Relaxed structures: Al2NP

Hydrostatic pressure was applied to Al2NP. The atoms and the lattice relaxed at each pressure.

Al2NP (P3m1), relaxed in PBE+D3(BJ) (CP2K):
{"group": "P3m1", "cell": {"a": 3.472, "c": 11.399}, "sites": [["Al", "1a", 0, 0, 0.2945], ["Al", "1a", 0, 0, 0.7062], ["Al", "1c", "2/3", "1/3", 0.0007], ["Al", "1c", "2/3", "1/3", 0.5015], ["N", "1a", 0, 0, 0.4611], ["N", "1c", "2/3", "1/3", 0.666], ["P", "1a", 0, 0, 0.9135], ["P", "1c", "2/3", "1/3", 0.2065]]}

Al2NP (P3m1), at 5 GPa, relaxed in PBE (Quantum ESPRESSO):
{"group": "P3m1", "cell": {"a": 3.451, "c": 11.376}, "sites": [["Al", "1a", 0, 0, 0.2952], ["Al", "1a", 0, 0, 0.7058], ["Al", "1c", "2/3", "1/3", 0.0008], ["Al", "1c", "2/3", "1/3", 0.5017], ["N", "1a", 0, 0, 0.4618], ["N", "1c", "2/3", "1/3", 0.6662], ["P", "1a", 0, 0, 0.9124], ["P", "1c", "2/3", "1/3", 0.2059]]}

Al2NP (P3m1), at 5 GPa, relaxed in PBEsol (ABINIT):
{"group": "P3m1", "cell": {"a": 3.431, "c": 11.329}, "sites": [["Al", "1a", 0, 0, 0.2962], ["Al", "1a", 0, 0, 0.7047], ["Al", "1c", "2/3", "1/3", 0.001], ["Al", "1c", "2/3", "1/3", 0.5016], ["N", "1a", 0, 0, 0.4629], ["N", "1c", "2/3", "1/3", 0.6663], ["P", "1a", 0, 0, 0.9114], ["P", "1c", "2/3", "1/3", 0.206]]}

Al2NP (P3m1), at 5 GPa, relaxed in r2SCAN (VASP):
{"group": "P3m1", "cell": {"a": 3.433, "c": 11.292}, "sites": [["Al", "1a", 0, 0, 0.2951], ["Al", "1a", 0, 0, 0.706], ["Al", "1c", "2/3", "1/3", 0.0005], ["Al", "1c", "2/3", "1/3", 0.5018], ["N", "1a", 0, 0, 0.4615], ["N", "1c", "2/3", "1/3", 0.666], ["P", "1a", 0, 0, 0.9128], ["P", "1c", "2/3", "1/3", 0.2063]]}

Al2NP (P3m1), at 10 GPa, relaxed in PBE (Quantum ESPRESSO):
{"group": "P3m1", "cell": {"a": 3.405, "c": 11.273}, "sites": [["Al", "1a", 0, 0, 0.2958], ["Al", "1a", 0, 0, 0.7055], ["Al", "1c", "2/3", "1/3", 0.0012], ["Al", "1c", "2/3", "1/3", 0.5016], ["N", "1a", 0, 0, 0.4626], ["N", "1c", "2/3", "1/3", 0.6666], ["P", "1a", 0, 0, 0.9114], ["P", "1c", "2/3", "1/3", 0.2053]]}

Al2NP (P3m1), at 10 GPa, relaxed in PBEsol (ABINIT):
{"group": "P3m1", "cell": {"a": 3.387, "c": 11.23}, "sites": [["Al", "1a", 0, 0, 0.2968], ["Al", "1a", 0, 0, 0.7044], ["Al", "1c", "2/3", "1/3", 0.0013], ["Al", "1c", "2/3", "1/3", 0.5015], ["N", "1a", 0, 0, 0.4637], ["N", "1c", "2/3", "1/3", 0.6666], ["P", "1a", 0, 0, 0.9103], ["P", "1c", "2/3", "1/3", 0.2054]]}

Al2NP (P3m1), at 10 GPa, relaxed in r2SCAN (VASP):
{"group": "P3m1", "cell": {"a": 3.392, "c": 11.193}, "sites": [["Al", "1a", 0, 0, 0.2957], ["Al", "1a", 0, 0, 0.7056], ["Al", "1c", "2/3", "1/3", 0.0008], ["Al", "1c", "2/3", "1/3", 0.5017], ["N", "1a", 0, 0, 0.4622], ["N", "1c", "2/3", "1/3", 0.6663], ["P", "1a", 0, 0, 0.9118], ["P", "1c", "2/3", "1/3", 0.2057]]}

Al2NP (P3m1), at 15 GPa, relaxed in PBE (Quantum ESPRESSO):
{"group": "P3m1", "cell": {"a": 3.365, "c": 11.185}, "sites": [["Al", "1a", 0, 0, 0.2964], ["Al", "1a", 0, 0, 0.7052], ["Al", "1c", "2/3", "1/3", 0.0014], ["Al", "1c", "2/3", "1/3", 0.5016], ["N", "1a", 0, 0, 0.4632], ["N", "1c", "2/3", "1/3", 0.6669], ["P", "1a", 0, 0, 0.9104], ["P", "1c", "2/3", "1/3", 0.2047]]}

Al2NP (P3m1), at 15 GPa, relaxed in PBEsol (ABINIT):
{"group": "P3m1", "cell": {"a": 3.348, "c": 11.146}, "sites": [["Al", "1a", 0, 0, 0.2975], ["Al", "1a", 0, 0, 0.7041], ["Al", "1c", "2/3", "1/3", 0.0015], ["Al", "1c", "2/3", "1/3", 0.5015], ["N", "1a", 0, 0, 0.4643], ["N", "1c", "2/3", "1/3", 0.6669], ["P", "1a", 0, 0, 0.9094], ["P", "1c", "2/3", "1/3", 0.2048]]}

Al2NP (P3m1), at 15 GPa, relaxed in r2SCAN (VASP):
{"group": "P3m1", "cell": {"a": 3.353, "c": 11.113}, "sites": [["Al", "1a", 0, 0, 0.2964], ["Al", "1a", 0, 0, 0.7052], ["Al", "1c", "2/3", "1/3", 0.0012], ["Al", "1c", "2/3", "1/3", 0.5016], ["N", "1a", 0, 0, 0.4629], ["N", "1c", "2/3", "1/3", 0.6666], ["P", "1a", 0, 0, 0.9108], ["P", "1c", "2/3", "1/3", 0.2053]]}

Al2NP (P3m1), at 20 GPa, relaxed in PBE (Quantum ESPRESSO):
{"group": "P3m1", "cell": {"a": 3.329, "c": 11.106}, "sites": [["Al", "1a", 0, 0, 0.297], ["Al", "1a", 0, 0, 0.7049], ["Al", "1c", "2/3", "1/3", 0.0017], ["Al", "1c", "2/3", "1/3", 0.5015], ["N", "1a", 0, 0, 0.4638], ["N", "1c", "2/3", "1/3", 0.6672], ["P", "1a", 0, 0, 0.9096], ["P", "1c", "2/3", "1/3", 0.2043]]}

Al2NP (P3m1), at 20 GPa, relaxed in PBEsol (ABINIT):
{"group": "P3m1", "cell": {"a": 3.304, "c": 11.104}, "sites": [["Al", "1a", 0, 0, 0.2985], ["Al", "1a", 0, 0, 0.7033], ["Al", "1c", "2/3", "1/3", 0.003], ["Al", "1c", "2/3", "1/3", 0.5013], ["N", "1a", 0, 0, 0.4649], ["N", "1c", "2/3", "1/3", 0.6668], ["P", "1a", 0, 0, 0.9077], ["P", "1c", "2/3", "1/3", 0.2044]]}

Al2NP (P3m1), at 20 GPa, relaxed in r2SCAN (VASP):
{"group": "P3m1", "cell": {"a": 3.319, "c": 11.043}, "sites": [["Al", "1a", 0, 0, 0.2971], ["Al", "1a", 0, 0, 0.7046], ["Al", "1c", "2/3", "1/3", 0.0016], ["Al", "1c", "2/3", "1/3", 0.5016], ["N", "1a", 0, 0, 0.4636], ["N", "1c", "2/3", "1/3", 0.6668], ["P", "1a", 0, 0, 0.9099], ["P", "1c", "2/3", "1/3", 0.2049]]}

Al2NP (P3m1), at 20 GPa, relaxed in PBE+D3(BJ) (CP2K):
{"group": "P3m1", "cell": {"a": 3.303, "c": 11.012}, "sites": [["Al", "1a", 0, 0, 0.2971], ["Al", "1a", 0, 0, 0.7047], ["Al", "1c", "2/3", "1/3", 0.0018], ["Al", "1c", "2/3", "1/3", 0.5012], ["N", "1a", 0, 0, 0.464], ["N", "1c", "2/3", "1/3", 0.6672], ["P", "1a", 0, 0, 0.9095], ["P", "1c", "2/3", "1/3", 0.2045]]}
